Relaxed structures: GeSi5

In GeSi5, every Ge atom was replaced by C or Sn. Each began in the structure of GeSi5, and the atoms and the lattice relaxed within its symmetry.

GeSi5 (R32), relaxed in r2SCAN (VASP):
{"group": "R32", "cell": {"a": 6.674, "c": 19.124}, "sites": [["Ge", "6c", 0, 0, 0.4361], ["Si", "6c", 0, 0, 0.1056], ["Si", "6c", 0, 0, 0.23], ["Si", "18f", 0.002, 0.3396, 0.6048]]}

GeSi5 (R32), relaxed in PBEsol (GPAW):
{"group": "R32", "cell": {"a": 6.679, "c": 19.121}, "sites": [["Ge", "6c", 0, 0, 0.436], ["Si", "6c", 0, 0, 0.1059], ["Si", "6c", 0, 0, 0.2303], ["Si", "18f", 0.0024, 0.3404, 0.6048]]}

GeSi5 (R32), relaxed in GAM (VASP):
{"group": "R32", "cell": {"a": 6.676, "c": 19.125}, "sites": [["Ge", "6c", 0, 0, 0.4352], ["Si", "6c", 0, 0, 0.1061], ["Si", "6c", 0, 0, 0.2304], ["Si", "18f", 0.003, 0.3434, 0.6051]]}

CSi5 (R32), relaxed in r2SCAN (VASP):
{"group": "R32", "cell": {"a": 6.183, "c": 17.697}, "sites": [["C", "6c", 0, 0, 0.449], ["Si", "6c", 0, 0, 0.0895], ["Si", "6c", 0, 0, 0.2184], ["Si", "18f", 0.0192, 0.2947, 0.4008]]}

CSi5 (R32), relaxed in PBEsol (GPAW):
{"group": "R32", "cell": {"a": 6.165, "c": 17.591}, "sites": [["C", "6c", 0, 0, 0.4523], ["Si", "6c", 0, 0, 0.0845], ["Si", "6c", 0, 0, 0.2152], ["Si", "18f", 0.0229, 0.2934, 0.4012]]}

CSi5 (R32), relaxed in GAM (VASP):
{"group": "R32", "cell": {"a": 6.17, "c": 17.478}, "sites": [["C", "6c", 0, 0, 0.4505], ["Si", "6c", 0, 0, 0.0895], ["Si", "6c", 0, 0, 0.2193], ["Si", "18f", 0.0176, 0.2956, 0.4009]]}

SnSi5 (R32), relaxed in r2SCAN (VASP):
{"group": "R32", "cell": {"a": 6.851, "c": 19.56}, "sites": [["Si", "6c", 0, 0, 0.1095], ["Si", "6c", 0, 0, 0.2335], ["Si", "18f", 0.0091, 0.3636, 0.6063], ["Sn", "6c", 0, 0, 0.4304]]}

SnSi5 (R32), relaxed in PBEsol (GPAW):
{"group": "R32", "cell": {"a": 6.84, "c": 19.518}, "sites": [["Si", "6c", 0, 0, 0.1105], ["Si", "6c", 0, 0, 0.2342], ["Si", "18f", 0.01, 0.3645, 0.6062], ["Sn", "6c", 0, 0, 0.4303]]}

SnSi5 (R32), relaxed in GAM (VASP):
{"group": "R32", "cell": {"a": 6.848, "c": 19.55}, "sites": [["Si", "6c", 0, 0, 0.109], ["Si", "6c", 0, 0, 0.2332], ["Si", "18f", 0.0091, 0.3655, 0.6066], ["Sn", "6c", 0, 0, 0.4297]]}

SnSi5 (R32), held on the lattice of GeSi5, relaxed in r2SCAN (VASP):
{"group": "R32", "cell": {"a": 6.674, "c": 19.123}, "sites": [["Si", "6c", 0, 0, 0.1115], ["Si", "6c", 0, 0, 0.2345], ["Si", "18f", 0.0109, 0.3665, 0.6064], ["Sn", "6c", 0, 0, 0.4301]]}

SnSi5 (R32), held on the lattice of GeSi5, relaxed in PBEsol (GPAW):
{"group": "R32", "cell": {"a": 6.679, "c": 19.121}, "sites": [["Si", "6c", 0, 0, 0.113], ["Si", "6c", 0, 0, 0.2358], ["Si", "18f", 0.0127, 0.368, 0.6063], ["Sn", "6c", 0, 0, 0.4299]]}

SnSi5 (R32), held on the lattice of GeSi5, relaxed in GAM (VASP):
{"group": "R32", "cell": {"a": 6.676, "c": 19.127}, "sites": [["Si", "6c", 0, 0, 0.1108], ["Si", "6c", 0, 0, 0.234], ["Si", "18f", 0.0105, 0.3682, 0.6067], ["Sn", "6c", 0, 0, 0.4293]]}
